Crystal record: Y2Rh4In3 (P-3m1)

This crystal was modelled from Y2Pd4In3 (P-3m1) by replacing Pd by Ni, then replacing Ni by Rh.

The geometry is from PBEsol (VASP, 450 eV cutoff) under symmetry constraints. Values from the machine-learned potential PET-OMat-S follow a separate relaxation.

Computing times, on virtual CPUs of a shared Intel Xeon server
Method | k-points | One run
PBEsol (VASP) | 8×8×4 | not given
r2SCAN (GPAW) | 8×8×4 | 13 min on 8 CPUs
PET-OMat-S | n/a | under 1 s on 1 CPU
One run is the wall time to compute the 9-atom cell from scratch, at fixed geometry with those k-points, plus any analysis of its bands, orbitals and charges, which differs between methods.

A machine-learned potential finds that this structure, once disturbed, distorts and gains at least 37 meV per atom. The density of states is a broadened average over interpolated bands, and can be 20% or more from the value at the Fermi level itself.

Property | Method and value
Formation energy (eV/atom) | PBEsol gives −0.604, PET-OMat-S gives −0.602
Volume per atom (Å³) | PBEsol gives 18.19, PET-OMat-S gives 19.10
Density of states at E_F (states/eV per atom) | PBEsol gives 0.30

It has no band gap in PBEsol.

At 0 K, PET-OMat-S finds it unstable against strain.

data_Y2Rh4In3
_symmetry_space_group_name_H-M 'P-3m1'
_symmetry_Int_Tables_number 164
_cell_length_a 4.634
_cell_length_b 4.634
_cell_length_c 8.803
_cell_angle_alpha 90
_cell_angle_beta 90
_cell_angle_gamma 120
loop_
_atom_site_label
_atom_site_fract_x
_atom_site_fract_y
_atom_site_fract_z
Y1 0.3333 0.6667 0.2145
Rh1 0 0 0.3313
Rh2 0.6667 0.3333 0.1031
In1 0 0 0
In2 0.6667 0.3333 0.4174